Relaxed structures: Co4NiSi5

One point defect at a time was put into Co4NiSi5: Co vacancy; Ni-on-Co antisite. The perfect cell has 30 atoms. Its lattice was held, and the atoms relaxed.

A neutral Co vacancy in Co4NiSi5 (P4/m), 30-atom cell, spin-polarized, relaxed in PBEsol:
29
Lattice="6.3011 0 0 0 6.3011 0 0 0 7.9583" pbc="T T T"
Co 4.248 0.425 0
Co 0.849 2.052 0
Ni 3.352 2.945 0
Co 1.751 5.787 0
Si 6.212 6.294 1.248
Si 5.217 2.603 1.299
Si 1.156 3.846 1.289
Si 3.753 4.962 1.293
Si 2.58 1.159 1.403
Co 4.575 0.826 2.645
Ni 3.078 3.165 2.627
Co 1.773 5.527 2.646
Co 0.763 1.728 2.652
Co 5.554 4.539 2.671
Si 0.012 0.008 3.979
Si 2.606 1.16 3.979
Si 5.127 2.608 3.979
Si 1.161 3.691 3.979
Si 3.71 5.155 3.979
Co 4.575 0.826 5.313
Co 0.763 1.728 5.307
Ni 3.078 3.165 5.331
Co 5.554 4.539 5.288
Co 1.773 5.527 5.312
Si 2.58 1.159 6.556
Si 5.217 2.603 6.659
Si 1.156 3.846 6.67
Si 3.753 4.962 6.665
Si 6.212 6.294 6.71

A neutral Ni-on-Co antisite in Co4NiSi5 (P4/m), 30-atom cell, spin-polarized, relaxed in PBEsol:
30
Lattice="6.3011 0 0 0 6.3011 0 0 0 7.9583" pbc="T T T"
Co 4.376 0.595 0
Co 0.778 1.889 0
Ni 3.163 3.145 0
Ni 5.496 4.43 0
Co 1.93 5.728 0
Si 0.002 0.007 1.281
Si 5.131 2.53 1.326
Si 1.189 3.753 1.32
Si 2.59 1.211 1.373
Si 3.696 5.111 1.383
Co 5.538 4.539 2.648
Co 4.56 0.767 2.665
Co 0.761 1.756 2.661
Ni 3.169 3.154 2.659
Co 1.726 5.517 2.658
Si 2.594 1.151 3.979
Si 5.144 2.6 3.979
Si 1.16 3.695 3.979
Si 3.704 5.145 3.979
Si 6.298 6.293 3.979
Co 4.56 0.767 5.294
Co 0.761 1.756 5.297
Ni 3.169 3.154 5.299
Co 5.538 4.539 5.311
Co 1.726 5.517 5.3
Si 2.59 1.211 6.585
Si 5.131 2.53 6.633
Si 1.189 3.753 6.638
Si 3.696 5.111 6.576
Si 0.002 0.007 6.678

A neutral Ni-on-Co antisite in Co4NiSi5 (P4/m), 30-atom cell, spin-polarized, relaxed in r2SCAN (second run) (doubtful):
30
Lattice="6.1957 0 0 0 6.1957 0 0 0 8.2605" pbc="T T T"
Co 4.335 0.641 0
Co 0.615 1.823 0
Ni 3.056 3.094 0
Ni 5.587 4.338 0
Co 1.891 5.59 0
Si 2.473 1.231 1.376
Si 4.957 2.479 1.375
Si 1.225 3.724 1.375
Si 3.73 4.962 1.375
Si 0.003 6.19 1.373
Ni 3.086 3.096 2.74
Co 4.341 0.603 2.754
Co 0.601 1.854 2.753
Co 5.601 4.341 2.761
Co 1.864 5.597 2.755
Si 2.476 1.242 4.13
Si 4.955 2.481 4.13
Si 1.235 3.726 4.13
Si 3.729 4.951 4.13
Si 0 6.19 4.13
Co 4.341 0.603 5.506
Co 0.601 1.854 5.508
Ni 3.086 3.096 5.52
Co 5.601 4.341 5.5
Co 1.864 5.597 5.506
Si 2.473 1.231 6.884
Si 4.957 2.479 6.886
Si 1.225 3.724 6.885
Si 3.73 4.962 6.885
Si 0.003 6.19 6.888
